Relaxed structures: Rb4Zn2PbSn

One point defect at a time was put into Rb4Zn2PbSn: Pb-on-Zn antisite; Rb vacancy (site 1 of 2); Sn interstitial. The perfect cell has 32 atoms. Its lattice was held, and the atoms relaxed.

A neutral Pb-on-Zn antisite in Rb4Zn2PbSn (Amm2), 32-atom cell, spin-polarized, relaxed in PBEsol:
32
Lattice="-6.6489 0 8.2175 -6.6489 0 -8.2175 0 -11.3132 0" pbc="T T T"
Pb -6.763 -0.09 -5.223
Rb -6.63 -7.581 -4.15
Rb -6.642 -3.759 -4.183
Zn -8.114 -11.305 -2.904
Pb -4.967 -10.887 -2.853
Rb -9.934 -7.575 -1.605
Rb -3.341 -7.585 -1.573
Rb -9.923 -3.779 -1.578
Rb -3.339 -3.718 -1.561
Sn -9.813 -0.005 -0.953
Pb -6.633 -5.617 -0.738
Sn -3.254 -0.064 -0.497
Rb -6.631 -1.833 0.032
Rb -6.628 -9.352 0.151
Zn -11.615 -5.666 1.268
Zn -4.952 -5.67 1.298
Zn -1.692 -5.722 1.284
Zn -8.337 -5.629 1.282
Rb -9.988 -9.339 2.357
Rb -9.982 -1.86 2.469
Rb -3.349 -9.45 2.647
Rb -3.419 -1.999 2.677
Sn -3.319 -5.736 3.29
Sn -9.987 -5.627 3.267
Pb -6.781 -0.031 3.502
Rb -6.686 -7.565 4.107
Rb -6.692 -3.824 4.066
Zn -4.933 -11.299 5.39
Zn -8.556 -11.29 5.468
Pb -6.656 -5.724 7.462
Rb -6.575 -1.96 7.996
Rb -6.635 -9.474 8.055

A neutral Pb-on-Zn antisite in Rb4Zn2PbSn (Amm2), 32-atom cell, spin-polarized, relaxed in r2SCAN:
32
Lattice="-6.7646 0 8.2825 -6.7646 0 -8.2825 0 -11.4468 0" pbc="T T T"
Pb -6.892 -0.117 -5.142
Rb -6.742 -7.675 -4.176
Rb -6.763 -3.846 -4.208
Zn -8.408 -0.032 -2.954
Pb -4.92 -10.959 -2.924
Rb -3.375 -7.658 -1.581
Rb -10.125 -7.637 -1.618
Rb -10.108 -3.834 -1.579
Rb -3.39 -3.795 -1.572
Sn -10.044 -11.44 -0.957
Pb -6.748 -5.687 -0.715
Sn -3.296 -0.095 -0.548
Rb -6.751 -1.834 -0.019
Rb -6.743 -9.49 0.106
Zn -1.713 -5.784 1.296
Zn -11.824 -5.732 1.279
Zn -8.471 -5.695 1.289
Zn -5.047 -5.749 1.307
Rb -10.125 -9.433 2.349
Rb -10.151 -1.851 2.504
Rb -3.423 -9.569 2.649
Rb -3.506 -2.032 2.684
Sn -10.155 -5.675 3.25
Sn -3.379 -5.806 3.275
Pb -6.879 -0.012 3.528
Rb -6.794 -7.631 4.141
Rb -6.809 -3.868 4.099
Zn -5.047 -11.428 5.435
Zn -8.626 -11.434 5.523
Pb -6.77 -5.787 7.556
Rb -6.691 -1.974 8.116
Rb -6.754 -9.596 8.177

A neutral Rb vacancy (site 1 of 2) in Rb4Zn2PbSn (Amm2), 32-atom cell, spin-polarized, relaxed in PBEsol:
31
Lattice="-6.6489 0 8.2175 -6.6489 0 -8.2175 0 -11.3132 0" pbc="T T T"
Rb -6.649 -9.443 -8.152
Rb -6.649 -2.031 -8.189
Pb -6.649 -10.833 -4.571
Rb -6.649 -6.724 -4.314
Zn -8.427 -11.248 -2.667
Zn -4.871 -11.248 -2.667
Rb -9.925 -7.676 -1.68
Rb -3.373 -7.676 -1.68
Rb -9.81 -3.802 -1.72
Rb -3.488 -3.802 -1.72
Pb -6.649 -5.743 -0.903
Sn -10.079 -0.119 -0.713
Sn -3.219 -0.119 -0.713
Rb -6.649 -9.454 -0.037
Rb -6.649 -1.968 0.014
Zn -8.191 -5.708 1.204
Zn -5.107 -5.708 1.204
Zn -11.484 -5.642 1.168
Zn -1.814 -5.642 1.168
Rb -9.983 -9.418 2.542
Rb -3.314 -9.418 2.542
Rb -10.254 -1.993 2.692
Rb -3.044 -1.993 2.692
Sn -9.833 -5.692 3.16
Sn -3.465 -5.692 3.16
Pb -6.649 -0.011 3.382
Rb -6.649 -7.564 4.107
Rb -6.649 -3.742 4.095
Zn -8.294 -0.051 5.45
Zn -5.004 -0.051 5.45
Pb -6.649 -5.719 7.455

A neutral Rb vacancy (site 1 of 2) in Rb4Zn2PbSn (Amm2), 32-atom cell, spin-polarized, relaxed in r2SCAN:
31
Lattice="-6.7646 0 8.2825 -6.7646 0 -8.2825 0 -11.4468 0" pbc="T T T"
Rb -6.765 -9.553 -8.217
Rb -6.765 -2.041 -8.214
Pb -6.765 -11.048 -4.6
Rb -6.765 -6.815 -4.318
Zn -8.564 -11.368 -2.688
Zn -4.965 -11.368 -2.688
Rb -10.115 -7.723 -1.667
Rb -3.414 -7.723 -1.667
Rb -9.983 -3.857 -1.738
Rb -3.546 -3.857 -1.738
Pb -6.765 -5.8 -0.859
Sn -10.255 -0.102 -0.772
Sn -3.274 -0.102 -0.772
Rb -6.765 -9.566 -0.028
Rb -6.765 -1.984 -0.005
Zn -8.351 -5.775 1.217
Zn -5.179 -5.775 1.217
Zn -11.719 -5.704 1.185
Zn -1.811 -5.704 1.185
Rb -10.153 -9.552 2.575
Rb -3.376 -9.552 2.575
Rb -10.401 -2.013 2.703
Rb -3.129 -2.013 2.703
Sn -10.027 -5.771 3.148
Sn -3.502 -5.771 3.148
Pb -6.765 -0.018 3.424
Rb -6.765 -7.636 4.128
Rb -6.765 -3.813 4.124
Zn -8.42 -0.058 5.482
Zn -5.109 -0.058 5.482
Pb -6.765 -5.772 7.531

A neutral Sn interstitial in Rb4Zn2PbSn (Amm2), 32-atom cell, relaxed in PBEsol:
33
Lattice="-6.6489 0 8.2175 -6.6489 0 -8.2175 0 -11.3132 0" pbc="T T T"
Rb -6.598 -9.548 -8.09
Rb -6.599 -2.424 -7.306
Pb -6.597 -11.085 -4.403
Rb -6.598 -7.347 -4.09
Rb -6.598 -3.622 -3.757
Zn -8.667 -11.31 -2.736
Zn -4.528 -11.31 -2.736
Rb -9.943 -7.633 -1.758
Rb -3.253 -7.634 -1.759
Rb -10.23 -3.779 -1.584
Rb -2.965 -3.778 -1.586
Sn -10.389 -0.202 -0.779
Sn -2.808 -0.201 -0.777
Pb -6.597 -5.748 -0.634
Rb -6.597 -9.518 -0.296
Rb -6.598 -1.896 -0.215
Zn -11.665 -5.789 1.223
Zn -1.533 -5.788 1.224
Zn -8.439 -5.6 1.252
Zn -4.755 -5.599 1.253
Rb -10.09 -9.148 2.289
Rb -3.104 -9.147 2.289
Rb -9.815 -1.739 2.603
Rb -3.382 -1.739 2.604
Pb -6.598 -11.068 3.173
Sn -10.084 -5.42 3.228
Sn -3.112 -5.42 3.23
Rb -6.598 -3.942 3.833
Rb -6.597 -7.508 3.917
Zn -8.592 -10.784 5.025
Zn -4.603 -10.782 5.023
Sn -6.596 -1.151 6.017
Pb -6.599 -5.98 7.345
